Relaxed structures from a DFT study of P on O's site in LiNbO3 (R3c)

They can include metastable forms and reference structures, such as a clean host or a free molecule. Learned potentials proposed many of the starting structures, and made any amorphous part.

A periodic cell (Li16Nb16O47P, charge -1), relaxed in r2SCAN:
80
Lattice="-5.1376 -8.8986 0 -10.2753 0 0 -5.1376 -2.9662 -9.2559" pbc="T T T"
Li -12.84 -7.426 -9.215
Li -10.271 -2.97 -9.246
Nb -17.934 -10.38 -8.569
Nb -12.824 -10.414 -8.553
Nb -15.409 -6.01 -8.579
Nb -10.273 -5.932 -8.549
O -14.646 -4.454 -7.783
O -6.696 -2.936 -7.808
O -14.503 -10.571 -7.653
O -9.324 -10.619 -7.739
O -17.274 -8.848 -7.65
O -12.142 -8.843 -7.693
O -14.412 -7.326 -7.667
O -9.271 -7.315 -7.683
O -11.944 -6.143 -7.667
O -6.812 -6.118 -7.687
O -9.586 -4.409 -7.668
O -11.825 -2.876 -7.693
Li -10.152 -8.959 -7.158
Li -12.803 -4.502 -6.951
Li -15.377 -8.894 -6.909
Li -7.702 -4.466 -6.943
Nb -5.063 -3.12 -6.309
Nb -12.791 -7.443 -6.186
Nb -7.723 -7.411 -6.233
Nb -10.308 -2.962 -6.244
P -11.285 -10.278 -5.45
O -13.542 -5.882 -5.372
O -8.406 -5.869 -5.368
O -6.142 -4.439 -5.385
O -11.272 -4.342 -5.359
O -13.671 -3.16 -5.373
O -8.649 -3.203 -5.358
O -16.095 -10.331 -5.327
O -13.909 -8.742 -5.327
O -8.664 -8.743 -5.314
O -16.32 -7.576 -5.326
O -11.176 -7.399 -5.253
Li -15.392 -5.943 -4.63
Li -10.228 -5.871 -4.581
Li -2.627 -1.498 -4.615
Li -8.173 -1.579 -4.479
Nb -10.288 -8.885 -3.857
Nb -15.46 -8.836 -3.901
Nb -7.676 -4.462 -3.942
Nb -12.839 -4.445 -3.933
O -9.525 -7.234 -3.056
O -9.369 -4.588 -3.054
O -4.254 -4.614 -3.05
O -6.837 -9.042 -3.011
O -14.715 -7.33 -3.029
O -11.866 -5.788 -3.015
O -6.709 -5.814 -3.021
O -12.166 -2.9 -3.047
O -7.065 -2.895 -3.046
O -9.316 -1.319 -3.01
O -4.117 -1.345 -2.999
O -11.909 -8.987 -2.874
Li -5.137 -2.936 -2.376
Li -12.84 -7.382 -2.269
Li -7.707 -7.395 -2.289
Li -10.284 -2.965 -2.292
Nb -10.222 -5.949 -1.649
Nb -5.127 -5.912 -1.604
Nb -7.708 -1.481 -1.587
Nb -2.571 -1.491 -1.592
O -10.942 -4.377 -0.764
O -11.161 -1.677 -0.759
O -13.531 -8.841 -0.727
O -8.409 -8.84 -0.728
O -11.239 -7.281 -0.728
O -6.114 -7.286 -0.741
O -13.725 -6.097 -0.715
O -8.577 -6.112 -0.712
O -5.83 -4.394 -0.72
O -8.676 -2.876 -0.749
O -3.559 -2.863 -0.721
O -6.026 -1.678 -0.704
Li -12.82 -4.444 0
Li -10.266 -0.03 -0.011

A periodic cell (Li16Nb16O47P, charge +1), relaxed in r2SCAN:
80
Lattice="-5.1376 -8.8986 0 -10.2753 0 0 -5.1376 -2.9662 -9.2559" pbc="T T T"
Li -7.702 -7.409 -9.246
Li -10.335 -2.997 -9.238
Nb -12.874 -10.594 -8.643
Nb -17.927 -10.365 -8.557
Nb -15.397 -6.044 -8.602
Nb -10.247 -5.922 -8.563
O -14.627 -4.438 -7.787
O -6.705 -3.017 -7.832
O -9.324 -10.626 -7.731
O -14.352 -7.353 -7.693
O -9.2 -7.267 -7.712
O -11.931 -6.267 -7.687
O -6.761 -6.092 -7.667
O -9.616 -4.402 -7.657
O -11.817 -2.864 -7.693
O -14.481 -10.569 -7.633
O -17.266 -8.838 -7.639
O -11.903 -9.252 -7.152
Li -9.946 -8.892 -7.139
Li -12.715 -4.508 -7.011
Li -15.37 -8.916 -6.907
Li -7.735 -4.477 -6.906
Nb -5.004 -3.203 -6.37
Nb -12.859 -7.359 -6.163
Nb -7.684 -7.382 -6.222
Nb -10.319 -2.947 -6.219
P -11.468 -10.161 -5.786
O -8.7 -8.707 -5.361
O -8.371 -5.838 -5.358
O -11.314 -4.339 -5.372
O -16.11 -10.308 -5.328
O -13.901 -8.719 -5.31
O -16.297 -7.551 -5.317
O -13.581 -5.825 -5.345
O -6.109 -4.347 -5.332
O -8.671 -3.203 -5.329
O -13.723 -3.102 -5.325
O -11.22 -7.429 -5.243
Li -7.772 -10.338 -4.67
Li -10.233 -5.862 -4.598
Li -5.155 -5.917 -4.547
Li -8.115 -1.577 -4.411
Nb -15.46 -8.834 -3.897
Nb -10.32 -8.846 -3.907
Nb -12.837 -4.45 -3.909
Nb -7.692 -4.437 -3.916
O -7.047 -2.84 -3.087
O -4.202 -1.369 -3.121
O -6.869 -9.034 -3.026
O -14.739 -7.328 -3.002
O -9.552 -7.264 -3.049
O -11.856 -5.767 -2.994
O -6.709 -5.79 -3.012
O -9.362 -4.6 -3.011
O -4.243 -4.617 -3.026
O -12.143 -2.884 -3.047
O -9.34 -1.314 -3
O -11.948 -9.008 -2.943
Li -7.683 -7.38 -2.364
Li -12.844 -7.38 -2.269
Li -10.246 -2.961 -2.314
Li -5.165 -2.952 -2.346
Nb -2.548 -1.537 -1.677
Nb -10.196 -5.961 -1.611
Nb -5.123 -5.905 -1.587
Nb -7.707 -1.443 -1.596
O -8.711 -2.845 -0.772
O -3.591 -2.84 -0.765
O -8.448 -8.861 -0.742
O -13.525 -8.813 -0.735
O -11.236 -7.287 -0.732
O -6.139 -7.253 -0.68
O -13.729 -6.087 -0.695
O -10.949 -4.393 -0.733
O -5.837 -4.38 -0.728
O -11.205 -1.683 -0.748
O -6.054 -1.673 -0.687
O -8.563 -6.081 -0.626
Li -7.7 -4.36 -0.088
Li -15.384 -8.909 -0.047

A periodic cell (Li16Nb16O47P, charge +3), relaxed in r2SCAN:
80
Lattice="-5.1376 -8.8986 0 -10.2753 0 0 -5.1376 -2.9662 -9.2559" pbc="T T T"
Li -7.747 -7.416 -9.208
Li -10.365 -3.038 -9.207
Nb -13.07 -10.396 -8.876
Nb -17.924 -10.36 -8.556
Nb -15.405 -6.01 -8.552
Nb -10.233 -5.928 -8.558
O -14.624 -4.422 -7.756
O -14.504 -10.557 -7.655
O -9.329 -10.61 -7.683
O -14.361 -7.337 -7.676
O -9.202 -7.275 -7.695
O -11.917 -6.27 -7.672
O -9.612 -4.399 -7.655
O -11.826 -2.86 -7.68
O -17.266 -8.836 -7.638
O -6.762 -6.091 -7.605
O -6.828 -2.752 -7.469
O -11.983 -9.187 -7.357
Li -10.037 -8.868 -7.087
Li -12.654 -4.547 -7.033
Li -15.394 -8.905 -6.882
Li -7.748 -4.468 -6.893
P -11.913 -10.46 -6.318
Nb -4.85 -3.177 -6.344
Nb -12.861 -7.366 -6.174
Nb -7.699 -7.412 -6.223
Nb -10.318 -2.953 -6.211
O -8.798 -8.792 -5.388
O -11.288 -4.368 -5.367
O -16.096 -10.314 -5.326
O -13.905 -8.695 -5.316
O -11.194 -7.654 -5.279
O -16.335 -7.58 -5.298
O -8.357 -5.882 -5.33
O -13.539 -5.825 -5.343
O -6.07 -4.214 -5.311
O -8.682 -3.223 -5.292
O -13.61 -3.066 -5.254
Li -10.243 -5.878 -4.699
Li -7.705 -10.291 -4.632
Li -5.15 -5.921 -4.543
Li -8.009 -1.508 -4.367
Nb -15.438 -8.856 -3.891
Nb -12.827 -4.432 -3.912
Nb -7.681 -4.434 -3.91
Nb -10.196 -8.782 -3.83
O -11.916 -9.121 -3.083
O -4.16 -1.381 -3.091
O -6.858 -9.081 -3.027
O -14.737 -7.339 -3.005
O -11.824 -5.836 -3.024
O -6.665 -5.785 -3.035
O -9.361 -4.653 -3.007
O -4.194 -4.632 -3.016
O -12.087 -2.927 -2.976
O -7.049 -2.873 -3.044
O -9.309 -1.319 -2.999
O -9.495 -7.339 -2.934
Li -7.598 -7.38 -2.499
Li -12.867 -7.461 -2.331
Li -5.151 -2.959 -2.34
Li -10.177 -2.94 -2.326
Nb -2.511 -1.576 -1.658
Nb -10.369 -5.862 -1.646
Nb -5.119 -5.926 -1.572
Nb -7.689 -1.461 -1.596
O -13.473 -8.791 -0.76
O -8.461 -8.868 -0.725
O -11.202 -7.282 -0.714
O -6.154 -7.301 -0.694
O -13.722 -6.1 -0.69
O -8.592 -5.985 -0.666
O -10.997 -4.356 -0.704
O -5.821 -4.4 -0.718
O -8.735 -2.815 -0.745
O -3.57 -2.848 -0.743
O -6.041 -1.688 -0.689
O -11.214 -1.619 -0.648
Li -15.338 -8.873 -0.098
Li -7.682 -4.291 -0.072

A periodic cell (Li16Nb16O47P, atomic moments summing to 0.6 μB), relaxed in r2SCAN:
80
Lattice="-5.1376 -8.8986 0 -10.2753 0 0 -5.1376 -2.9662 -9.2559" pbc="T T T"
Li -7.711 -7.408 -9.252
Li -12.832 -7.406 -9.228
Li -10.279 -2.975 -9.249
Nb -17.949 -10.377 -8.562
Nb -15.418 -6.028 -8.606
Nb -10.27 -5.926 -8.563
Nb -12.819 -10.438 -8.536
O -14.632 -4.438 -7.811
O -6.697 -2.966 -7.808
O -14.501 -10.579 -7.651
O -9.345 -10.611 -7.72
O -14.399 -7.327 -7.69
O -9.25 -7.296 -7.693
O -11.943 -6.172 -7.676
O -6.792 -6.103 -7.679
O -9.602 -4.403 -7.675
O -11.837 -2.876 -7.693
O -12.094 -8.919 -7.591
O -17.281 -8.848 -7.646
Li -10.123 -8.917 -7.169
Li -12.76 -4.521 -6.972
Li -15.382 -8.903 -6.91
Li -7.727 -4.462 -6.935
Nb -5.009 -3.211 -6.353
Nb -12.827 -7.412 -6.191
Nb -7.721 -7.409 -6.232
Nb -10.321 -2.964 -6.247
P -11.342 -10.298 -5.478
O -13.554 -5.855 -5.371
O -8.392 -5.86 -5.363
O -6.11 -4.404 -5.365
O -11.291 -4.349 -5.366
O -8.661 -3.226 -5.365
O -13.69 -3.142 -5.359
O -16.093 -10.328 -5.331
O -13.914 -8.729 -5.334
O -8.685 -8.736 -5.321
O -16.317 -7.567 -5.33
O -11.2 -7.476 -5.259
Li -15.397 -5.942 -4.592
Li -10.247 -5.883 -4.604
Li -2.616 -1.482 -4.624
Li -8.225 -1.587 -4.502
Nb -15.474 -8.828 -3.905
Nb -7.703 -4.454 -3.927
Nb -12.83 -4.45 -3.91
Nb -10.27 -8.849 -3.833
O -9.519 -7.224 -3.056
O -12.166 -2.894 -3.05
O -7.055 -2.861 -3.09
O -6.864 -9.045 -3.033
O -14.728 -7.328 -3.025
O -11.855 -5.794 -3.013
O -6.715 -5.799 -3.023
O -9.372 -4.576 -3.03
O -4.248 -4.619 -3.041
O -4.163 -1.373 -3.045
O -9.325 -1.306 -3.015
O -11.899 -8.981 -2.889
Li -12.85 -7.381 -2.273
Li -7.688 -7.385 -2.273
Li -5.154 -2.959 -2.347
Li -10.288 -2.941 -2.313
Nb -10.218 -5.947 -1.619
Nb -5.133 -5.912 -1.6
Nb -7.712 -1.471 -1.601
Nb -2.574 -1.487 -1.606
O -10.964 -4.377 -0.754
O -8.691 -2.865 -0.77
O -11.176 -1.675 -0.763
O -13.527 -8.829 -0.734
O -8.418 -8.836 -0.744
O -11.238 -7.277 -0.721
O -6.131 -7.284 -0.739
O -13.735 -6.098 -0.706
O -8.581 -6.098 -0.681
O -5.838 -4.389 -0.725
O -3.57 -2.855 -0.734
O -6.038 -1.679 -0.71
Li -10.27 -0.016 -0.045

A periodic cell (Li16Nb16O47P, charge +2, atomic moments summing to 0.6 μB), relaxed in r2SCAN:
80
Lattice="-5.1376 -8.8986 0 -10.2753 0 0 -5.1376 -2.9662 -9.2559" pbc="T T T"
Li -7.724 -7.408 -9.248
Li -10.343 -2.996 -9.234
Nb -12.886 -10.63 -8.669
Nb -17.931 -10.373 -8.555
Nb -15.41 -6.076 -8.606
Nb -10.249 -5.907 -8.573
O -14.578 -4.474 -7.819
O -6.7 -3.027 -7.822
O -9.334 -10.642 -7.703
O -14.353 -7.365 -7.686
O -9.183 -7.239 -7.724
O -11.922 -6.291 -7.675
O -9.617 -4.394 -7.654
O -11.803 -2.854 -7.687
O -14.469 -10.56 -7.63
O -17.29 -8.848 -7.627
O -6.751 -6.104 -7.638
Li -9.928 -8.865 -7.259
O -11.87 -9.296 -7.116
Li -12.668 -4.52 -7.029
Li -15.377 -8.922 -6.902
Li -7.741 -4.483 -6.904
Nb -4.958 -3.29 -6.414
Nb -7.707 -7.389 -6.215
Nb -10.305 -2.938 -6.213
Nb -12.874 -7.34 -6.146
P -11.415 -10.17 -5.819
O -8.792 -8.73 -5.408
O -11.303 -4.328 -5.369
O -16.107 -10.306 -5.326
O -13.877 -8.739 -5.304
O -16.319 -7.564 -5.315
O -13.6 -5.814 -5.347
O -8.375 -5.838 -5.348
O -6.108 -4.329 -5.344
O -8.623 -3.155 -5.345
O -13.723 -3.102 -5.332
O -11.239 -7.433 -5.22
Li -7.784 -10.326 -4.684
Li -10.242 -5.85 -4.602
Li -5.171 -5.92 -4.535
Li -8.114 -1.552 -4.373
Nb -15.466 -8.835 -3.893
Nb -10.308 -8.793 -3.855
Nb -12.831 -4.451 -3.899
Nb -7.705 -4.423 -3.909
O -12.141 -2.878 -3.051
O -7.048 -2.823 -3.094
O -4.206 -1.348 -3.122
O -11.951 -9.015 -2.958
O -6.874 -9.031 -3.024
O -14.747 -7.324 -3.005
O -9.524 -7.257 -3.022
O -11.851 -5.77 -2.996
O -6.706 -5.769 -3.02
O -9.367 -4.596 -3.01
O -4.236 -4.611 -3.023
O -9.344 -1.308 -2.989
Li -7.66 -7.364 -2.36
Li -5.164 -2.943 -2.355
Li -12.854 -7.378 -2.27
Li -10.25 -2.954 -2.319
Nb -2.542 -1.548 -1.683
Nb -10.198 -5.95 -1.589
Nb -5.124 -5.898 -1.588
Nb -7.722 -1.462 -1.584
O -8.714 -2.867 -0.778
O -3.595 -2.835 -0.772
O -8.463 -8.868 -0.747
O -13.519 -8.813 -0.733
O -11.237 -7.28 -0.726
O -6.15 -7.244 -0.675
O -13.742 -6.093 -0.681
O -10.974 -4.39 -0.732
O -5.835 -4.378 -0.725
O -11.21 -1.688 -0.737
O -6.061 -1.669 -0.684
O -8.57 -6.077 -0.613
Li -15.387 -8.907 -0.071
Li -7.692 -4.367 -0.077

A periodic cell (Li16Nb16O47P, charge +5), relaxed in r2SCAN:
80
Lattice="-5.1376 -8.8986 0 -10.2753 0 0 -5.1376 -2.9662 -9.2559" pbc="T T T"
Nb -12.856 -10.347 -9.155
Li -7.767 -7.431 -9.195
Nb -15.459 -6.097 -8.579
Nb -17.98 -10.337 -8.505
Nb -10.209 -5.927 -8.537
O -9.204 -7.291 -7.674
O -14.576 -4.48 -7.669
O -11.723 -2.785 -7.67
O -17.254 -8.83 -7.636
O -14.39 -7.328 -7.637
O -11.91 -6.252 -7.636
O -6.768 -6.082 -7.578
O -9.604 -4.397 -7.624
O -9.357 -10.555 -7.536
O -6.76 -2.698 -7.485
O -12.12 -9.145 -7.449
O -14.049 -10.533 -7.307
Li -12.629 -4.507 -7.129
Li -10.191 -8.81 -7.04
Li -7.739 -4.49 -6.892
Li -15.383 -8.906 -6.849
P -12.582 -10.441 -6.551
Nb -4.921 -3.253 -6.434
Nb -7.717 -7.431 -6.207
Nb -12.854 -7.331 -6.173
Nb -10.323 -2.998 -6.177
O -16.082 -10.346 -5.32
O -8.798 -8.789 -5.344
O -13.851 -8.743 -5.311
O -11.189 -7.691 -5.3
O -16.349 -7.623 -5.273
O -13.567 -5.854 -5.286
O -8.34 -5.901 -5.284
O -11.298 -4.39 -5.34
O -6.092 -4.219 -5.33
O -8.626 -3.203 -5.295
O -13.707 -3.106 -5.285
Li -10.227 -5.913 -4.717
Li -7.731 -10.312 -4.645
Li -5.207 -5.949 -4.613
Li -7.809 -1.432 -4.24
Nb -15.394 -8.889 -3.894
Nb -12.829 -4.41 -3.941
Nb -7.702 -4.404 -3.879
Nb -10.212 -8.772 -3.811
O -4.146 -1.36 -3.081
O -11.909 -9.116 -3.036
O -6.813 -9.117 -3.002
O -14.738 -7.357 -2.996
Li -7.577 -7.377 -2.993
O -11.864 -5.836 -3.012
O -6.644 -5.756 -3.035
O -9.37 -4.626 -2.994
O -4.211 -4.577 -2.994
O -12.106 -2.934 -2.98
O -7.022 -2.858 -3.015
O -9.269 -1.326 -2.958
O -9.499 -7.31 -2.936
Li -12.886 -7.49 -2.306
Li -10.184 -2.94 -2.34
Li -5.156 -2.879 -2.345
Nb -10.419 -5.894 -1.672
Nb -5.034 -5.808 -1.668
Nb -2.527 -1.575 -1.652
Nb -7.691 -1.496 -1.545
O -6.068 -7.346 -0.761
O -8.513 -8.88 -0.688
O -13.433 -8.81 -0.679
O -11.181 -7.264 -0.66
O -13.714 -6.128 -0.678
O -8.612 -5.955 -0.668
O -5.831 -4.459 -0.651
O -11.03 -4.364 -0.7
O -3.58 -2.864 -0.738
O -8.744 -2.824 -0.696
O -6.032 -1.723 -0.662
O -11.232 -1.629 -0.619
Li -15.314 -8.934 -0.386
Li -7.679 -4.3 0
Li -5.259 -0.086 0

A periodic cell (Li16Nb16O47P, charge +4, atomic moments summing to 0.7 μB), relaxed in r2SCAN:
80
Lattice="-5.1376 -8.8986 0 -10.2753 0 0 -5.1376 -2.9662 -9.2559" pbc="T T T"
Li -7.762 -7.422 -9.206
Li -10.387 -3.04 -9.195
Nb -13.112 -10.39 -8.961
Nb -15.416 -6.053 -8.567
Nb -10.224 -5.927 -8.554
Nb -17.946 -10.356 -8.533
O -14.489 -10.559 -7.668
O -14.367 -7.342 -7.66
O -9.187 -7.267 -7.688
O -11.907 -6.297 -7.656
O -14.587 -4.454 -7.71
O -11.824 -2.841 -7.663
O -9.365 -10.601 -7.62
O -17.278 -8.836 -7.631
O -6.751 -6.091 -7.598
O -9.616 -4.399 -7.645
O -6.833 -2.751 -7.495
O -12.036 -9.218 -7.358
Li -10.052 -8.823 -7.069
Li -12.605 -4.559 -7.046
Li -15.394 -8.919 -6.88
Li -7.75 -4.488 -6.903
P -11.972 -10.488 -6.411
Nb -4.818 -3.23 -6.348
Nb -12.866 -7.359 -6.157
Nb -7.693 -7.408 -6.209
Nb -10.297 -2.941 -6.208
O -8.795 -8.778 -5.374
O -11.266 -4.349 -5.357
O -16.094 -10.313 -5.329
O -13.859 -8.753 -5.313
O -11.191 -7.674 -5.29
O -16.319 -7.588 -5.301
O -8.345 -5.855 -5.341
O -13.539 -5.831 -5.324
O -6.053 -4.213 -5.318
O -13.609 -3.082 -5.257
O -8.602 -3.134 -5.332
Li -10.233 -5.884 -4.727
Li -7.704 -10.285 -4.638
Li -5.156 -5.931 -4.536
Li -7.952 -1.484 -4.305
Nb -15.425 -8.867 -3.894
Nb -12.821 -4.433 -3.898
Nb -7.69 -4.415 -3.907
Nb -10.195 -8.78 -3.817
O -11.913 -9.119 -3.068
O -4.156 -1.383 -3.104
O -6.844 -9.094 -3.027
O -14.747 -7.339 -3.004
O -11.835 -5.859 -3.035
O -6.664 -5.762 -3.043
O -9.373 -4.633 -3.03
O -4.184 -4.629 -3.003
O -12.077 -2.934 -2.969
O -7.047 -2.864 -3.034
O -9.299 -1.317 -2.983
O -9.492 -7.324 -2.933
Li -7.584 -7.379 -2.588
Li -12.885 -7.472 -2.32
Li -5.154 -2.952 -2.337
Li -10.166 -2.938 -2.334
Nb -10.395 -5.872 -1.668
Nb -2.503 -1.585 -1.661
Nb -5.124 -5.917 -1.576
Nb -7.693 -1.46 -1.575
O -8.506 -8.872 -0.764
O -13.479 -8.792 -0.728
O -11.213 -7.264 -0.697
O -6.181 -7.294 -0.696
O -13.741 -6.112 -0.674
O -8.609 -5.949 -0.691
O -11.009 -4.356 -0.708
O -5.818 -4.4 -0.713
O -8.742 -2.817 -0.734
O -3.572 -2.848 -0.743
O -6.05 -1.689 -0.667
O -11.225 -1.609 -0.62
Li -15.36 -8.859 -0.135
Li -7.671 -4.285 -0.068

A periodic cell (Li16Nb16O47P, charge +7), relaxed in r2SCAN:
80
Lattice="-5.1376 -8.8986 0 -10.2753 0 0 -5.1376 -2.9662 -9.2559" pbc="T T T"
Li -7.754 -7.482 -9.216
Nb -10.137 -5.925 -8.601
Nb -17.984 -10.349 -8.521
Nb -15.507 -6.032 -8.546
Li -12.795 -4.356 -7.891
O -17.299 -8.813 -7.667
O -9.252 -7.3 -7.66
O -11.95 -6.069 -7.692
O -14.771 -4.36 -7.676
O -11.703 -2.762 -7.664
O -9.414 -10.627 -7.624
O -12.064 -8.95 -7.647
O -14.425 -7.272 -7.564
O -6.837 -6.09 -7.584
O -9.592 -4.41 -7.609
O -13.335 -10.964 -7.384
Li -10.128 -8.878 -7.072
Li -15.537 -8.791 -6.827
Li -7.8 -4.562 -6.742
P -12.599 -9.885 -6.545
Nb -12.789 -7.042 -6.304
Nb -4.91 -3.149 -6.254
Nb -7.732 -7.46 -6.234
Nb -10.337 -3.133 -6.142
O -11.433 -10.44 -5.712
O -13.547 -9.066 -5.66
O -15.956 -10.329 -5.419
O -8.817 -8.802 -5.368
O -6.15 -4.262 -5.391
O -16.31 -7.702 -5.339
O -11.266 -7.592 -5.329
O -13.64 -5.794 -5.252
O -8.338 -5.967 -5.237
O -11.283 -4.433 -5.242
O -8.665 -3.241 -5.212
O -13.68 -3.076 -5.223
Li -7.711 -10.303 -4.686
Li -5.246 -6.019 -4.657
Li -10.217 -5.97 -4.606
Li -7.818 -1.703 -4.227
Nb -15.467 -8.956 -3.886
Nb -10.306 -8.837 -3.88
Nb -7.712 -4.474 -3.855
Nb -12.846 -4.441 -3.867
Li -7.721 -7.395 -3.255
O -11.984 -9.16 -3.071
O -14.705 -7.41 -3.111
O -4.174 -1.348 -3.075
O -6.842 -9.09 -3.026
O -9.629 -7.364 -2.985
O -11.916 -5.855 -2.973
O -6.659 -5.854 -3.021
O -9.384 -4.687 -2.982
O -4.239 -4.568 -2.965
O -12.105 -2.909 -2.985
O -7.02 -2.95 -2.97
O -9.289 -1.382 -3.001
Li -12.904 -7.524 -2.326
Li -10.191 -2.994 -2.336
Li -5.17 -2.893 -2.341
Nb -10.447 -5.897 -1.65
Nb -5.046 -5.862 -1.693
Nb -2.545 -1.58 -1.676
Nb -7.71 -1.519 -1.596
O -8.543 -8.868 -0.741
O -5.994 -7.448 -0.735
O -13.713 -6.189 -0.726
O -8.619 -5.929 -0.707
O -11.021 -4.355 -0.686
O -3.574 -2.887 -0.741
O -6.053 -1.756 -0.672
O -13.399 -8.877 -0.628
O -11.186 -7.279 -0.64
O -5.801 -4.519 -0.633
O -8.767 -2.786 -0.645
O -11.286 -1.593 -0.603
Li -10.094 -0.106 -0.151
Li -7.678 -4.298 -0.089
Li -5.293 -0.09 -0.09
Nb -7.698 -7.369 -0.038

A periodic cell (Li16Nb16O47P, charge +6, atomic moments summing to 0.6 μB), relaxed in r2SCAN:
80
Lattice="-5.1376 -8.8986 0 -10.2753 0 0 -5.1376 -2.9662 -9.2559" pbc="T T T"
Li -7.721 -7.425 -9.202
Nb -12.769 -10.36 -9.091
Nb -15.454 -6.092 -8.567
Nb -18.037 -10.293 -8.53
Nb -10.154 -5.934 -8.532
O -14.654 -4.428 -7.688
O -11.765 -2.79 -7.668
O -17.279 -8.819 -7.635
O -14.419 -7.326 -7.59
O -9.219 -7.31 -7.632
O -11.908 -6.287 -7.629
O -6.787 -6.094 -7.602
O -9.592 -4.423 -7.564
O -9.387 -10.51 -7.541
O -14.264 -10.515 -7.44
O -12.25 -9.174 -7.402
O -6.901 -2.632 -7.37
Li -12.726 -4.53 -7.187
Li -10.251 -8.823 -6.991
Li -15.445 -8.9 -6.945
Li -7.716 -4.479 -6.925
P -12.988 -10.426 -6.42
Nb -4.988 -3.194 -6.445
Nb -10.441 -2.983 -6.251
Nb -12.791 -7.353 -6.246
Nb -7.696 -7.411 -6.193
O -13.67 -9.114 -5.456
O -8.503 -2.79 -5.44
O -16.124 -10.366 -5.294
O -8.748 -8.758 -5.301
O -16.288 -7.651 -5.315
O -11.175 -7.74 -5.302
O -13.53 -5.949 -5.267
O -8.313 -5.82 -5.323
O -11.277 -4.396 -5.339
O -6.116 -4.206 -5.329
O -13.746 -3.15 -5.319
Li -10.198 -5.899 -4.679
Li -7.777 -10.355 -4.64
Li -15.436 -5.971 -4.649
Li -7.745 -1.421 -4.082
Nb -15.416 -8.939 -3.892
Nb -12.82 -4.438 -3.941
Nb -7.656 -4.399 -3.888
Nb -10.194 -8.764 -3.792
O -14.723 -7.375 -3.063
O -9.356 -4.568 -3.074
O -4.127 -1.358 -3.067
O -11.872 -9.101 -2.98
O -6.779 -9.107 -2.976
O -9.479 -7.28 -2.955
O -11.828 -5.819 -3.008
O -6.672 -5.739 -3.011
O -4.222 -4.599 -3.02
O -12.14 -2.938 -2.992
O -7.006 -2.85 -2.985
Li -7.578 -7.38 -2.945
O -9.26 -1.308 -2.909
Li -5.132 -2.898 -2.357
Li -12.859 -7.481 -2.324
Li -10.201 -2.943 -2.332
Nb -5.025 -5.821 -1.685
Nb -10.357 -5.898 -1.65
Nb -2.537 -1.575 -1.635
Nb -7.657 -1.501 -1.49
O -6.005 -7.369 -0.754
O -8.463 -8.889 -0.662
O -13.418 -8.802 -0.659
O -11.182 -7.224 -0.65
O -13.691 -6.117 -0.7
O -8.561 -5.993 -0.681
O -10.981 -4.35 -0.716
O -3.568 -2.888 -0.71
O -5.796 -4.476 -0.648
O -8.702 -2.821 -0.64
O -11.223 -1.657 -0.644
O -6.005 -1.707 -0.606
Li -15.29 -8.993 -0.472
Li -7.66 -4.332 -0.042
Li -5.209 -0.027 -0.007

A periodic cell (Li16Nb16O47P, charge +5), relaxed in r2SCAN:
80
Lattice="-5.1376 -8.8986 0 -10.2753 0 0 -5.1376 -2.9662 -9.2559" pbc="T T T"
Li -10.253 -2.953 -8.854
Nb -12.869 -10.568 -8.624
Nb -17.919 -10.446 -8.615
Nb -15.497 -6.034 -8.601
Nb -10.284 -5.87 -8.625
Li -10.087 -8.953 -8.362
O -9.262 -7.245 -7.85
O -9.352 -10.701 -7.771
O -17.343 -8.888 -7.731
O -14.435 -7.372 -7.68
O -11.96 -6.221 -7.74
O -9.633 -4.39 -7.651
O -11.806 -2.865 -7.654
O -6.694 -2.889 -7.663
O -14.453 -10.575 -7.599
O -6.826 -6.115 -7.597
O -14.62 -4.539 -7.593
O -11.66 -9.025 -7.267
Li -15.477 -8.98 -6.961
Li -12.688 -4.529 -6.987
Li -7.762 -4.428 -6.922
Nb -4.985 -3.196 -6.412
Nb -13 -7.388 -6.306
Nb -7.808 -7.385 -6.347
Nb -10.319 -2.992 -6.151
P -10.73 -9.17 -5.863
O -9.159 -8.857 -5.816
O -13.923 -8.782 -5.4
O -8.452 -5.942 -5.351
O -6.15 -4.279 -5.365
O -16.187 -10.375 -5.312
O -11.259 -7.785 -5.289
O -16.502 -7.713 -5.348
O -13.51 -5.902 -5.336
O -11.292 -4.406 -5.34
O -8.619 -3.157 -5.312
O -13.771 -3.111 -5.296
Li -7.99 -10.252 -4.704
Li -5.21 -5.965 -4.654
Li -10.29 -6.201 -4.544
Li -7.81 -1.461 -4.546
Nb -15.486 -8.91 -3.975
Nb -7.69 -4.421 -3.97
Nb -12.78 -4.495 -3.904
O -12.01 -9.1 -3.058
O -14.788 -7.373 -3.107
O -6.717 -5.826 -3.111
O -4.223 -4.65 -3.091
O -9.295 -1.38 -3.054
O -6.831 -9.089 -2.986
O -11.846 -5.818 -2.97
O -9.359 -4.662 -2.976
O -12.089 -2.946 -2.967
O -7.037 -2.919 -3.033
O -4.108 -1.37 -3
O -9.52 -7.322 -2.922
Li -7.628 -7.409 -2.488
Li -12.944 -7.4 -2.421
Li -10.219 -3.006 -2.445
Li -5.119 -3.038 -2.431
Nb -10.338 -8.921 -2.293
Nb -5.158 -5.903 -1.748
Nb -2.438 -1.606 -1.653
Nb -10.147 -5.853 -1.58
Nb -7.861 -1.54 -1.642
O -5.969 -1.455 -0.864
O -13.533 -8.878 -0.763
O -11.119 -7.477 -0.829
O -5.79 -4.363 -0.803
O -3.559 -2.81 -0.752
O -8.507 -8.851 -0.742
O -6.156 -7.185 -0.659
O -13.815 -6.183 -0.728
O -11.035 -4.4 -0.673
O -8.745 -2.907 -0.71
O -11.127 -1.625 -0.614
O -8.598 -6.031 -0.531
Li -15.388 -8.807 -0.138
Li -2.68 -4.513 -0.115
Li -7.634 -4.378 -0.118
